Computed properties of La2Cl3Br3 (Pm)

The starting structure is that of LaBr3 (P6_3/m), with half of the Br replaced by Cl in one ordered arrangement.

VASP relaxed the cell in PBEsol, with PBE PAW potentials (Cl, Br, La), a 450 eV cutoff, Gaussian smearing of 0.02 eV. A copy was also relaxed with the machine-learned potential PET-OMat-S+D3(BJ).

Computing times, on virtual CPUs of a shared server
Method | k-points | One run
PBEsol (VASP) | 4×6×4 | 4.8 min on 1 CPU
HSE06 (VASP) | 2×3×2 | 4.9 min on 2 CPUs
PET-OMat-S+D3(BJ) | n/a | under 1 s on 1 CPU
One run is the wall time to compute the 8-atom cell from scratch, at fixed geometry with those k-points, plus any analysis of its bands, orbitals and charges, which differs between methods.

The formation energy's elemental references include the Br2 molecule.

The crystal is monoclinic (Pm). Its primitive cell in POSCAR format:
La2Cl3Br3
1.0
7.8187 0 -0.1505
0 4.3759 0
-4.0408 0 6.5943
Cl Br La
3 3 2
Direct
0.6827 0.5 0.0948
0.9198 0.5 0.6065
0.308 0 0.9058
0.0769 0 0.3703
0.6345 0 0.7197
0.3751 0.5 0.2918
0.668 0 0.3366
0.3349 0.5 0.6746

Property | Method and value
Formation energy (eV/atom) | PBEsol gives −2.349, PET-OMat-S+D3(BJ) gives −2.552
Mean static permittivity | PBEsol gives 9.5
Bulk modulus (GPa) | PBEsol gives 34, PET-OMat-S+D3(BJ) gives 33
Mean electronic permittivity | PBEsol gives 4.30
Shear modulus (GPa) | PBEsol gives 18, PET-OMat-S+D3(BJ) gives 17

LDA in the program GPAW has no result, as it didn't converge within the allowed steps. r2SCAN in the program GPAW has no result, as it didn't converge within the allowed steps.

At 0 K, PBEsol finds no imaginary vibration at the zone centre.